Crystal record: Pb8Mg2Te5SSe4 (Amm2)

Pb8Mg2Te5SSe4 was built from Pb4CdS3Se2 (I4mm; itself made from PbS by substitution) by replacing Cd by Mg, then replacing 83.3% of the S by Te in an ordered pattern.

The geometry is from HSE06 (VASP, 450 eV cutoff) under symmetry constraints. Values from r2SCAN (VASP) follow a separate relaxation.

Computing times, on virtual CPUs of a shared Intel Xeon server
Method | k-points | One run
HSE06 (VASP) | 2×2×2 | 14 min on 16 CPUs
r2SCAN (VASP) | 4×4×4 | 3.5 min on 16 CPUs
SCAN+rVV10 (VASP) | 4×4×4 | 10 min on 6 CPUs
r2SCANh (VASP) | 2×2×2 | 6.8 min on 16 CPUs
G0W0@r2SCAN (VASP) | 2×2×2 | 85 min on 16 CPUs
evGW@r2SCAN (VASP) | 2×2×2 | 1.9 h on 16 CPUs
One run is the wall time to compute the 20-atom cell from scratch, at fixed geometry with those k-points, plus any analysis of its bands, orbitals and charges, which differs between methods. Semilocal runs correct the energies, forces and stresses of HSE06 (VASP) for a coarse k-mesh, and a single run's time leaves them out.

A machine-learned potential finds that this structure, once disturbed, distorts and gains at least 30 meV per atom. Spin-orbit coupling is left out of the properties listed below, though the crystal holds Pb and Te. The formation energy's elemental references include the S8 molecule. The HSE06 k-mesh is coarse, which can put its gap about 0.1 eV off.

Band gap (eV): HSE06 gives 0.79, r2SCAN gives 0.59
Formation energy (eV/atom): HSE06 gives −0.594, r2SCAN gives −0.649
Volume per atom (Å³): HSE06 gives 30.75, r2SCAN gives 30.92
Harmonic-mean electron mass (m_e): r2SCAN gives 0.359

In HSE06 the gap is direct in this ordered cell; the valence edge is mainly Te p and Pb s. evGW@r2SCAN tends to overestimate gaps. The self-consistent evGW@r2SCAN in the program VASP gives a band gap of 0.74 eV. PBEsol in the program VASP disagrees on the band gap, giving 0.24 eV.

At 0 K, the machine-learned potential PET-OMat-S finds it unstable, with imaginary vibration at the zone centre (down to 130i cm⁻¹).

The crystal is orthorhombic, Amm2 (No. 38), with a = 6.309 Å, b = 6.308 Å, c = 30.913 Å. Its sites are Te 2b (1/2, 0, 0.8109), 2a (0, 0, 0.3111), 2a (0, 0, 0.6975), 2b (1/2, 0, 0.5998), 2a (0, 0, 0.1007); S 2b (1/2, 0, 0.2003); Se 2a (0, 0, 0.9000), 2b (1/2, 0, 0.3981), 2a (0, 0, 0.4882), 2b (1/2, 0, 0.9874); Mg 2b (1/2, 0, 0.9041), 2a (0, 0, 0.4037); Pb 2a (0, 0, 0.9913), 2b (1/2, 0, 0.4900), 2a (0, 0, 0.8063), 2b (1/2, 0, 0.3033), 2b (1/2, 0, 0.7014), 2a (0, 0, 0.2017), 2a (0, 0, 0.5933), 2b (1/2, 0, 0.1107).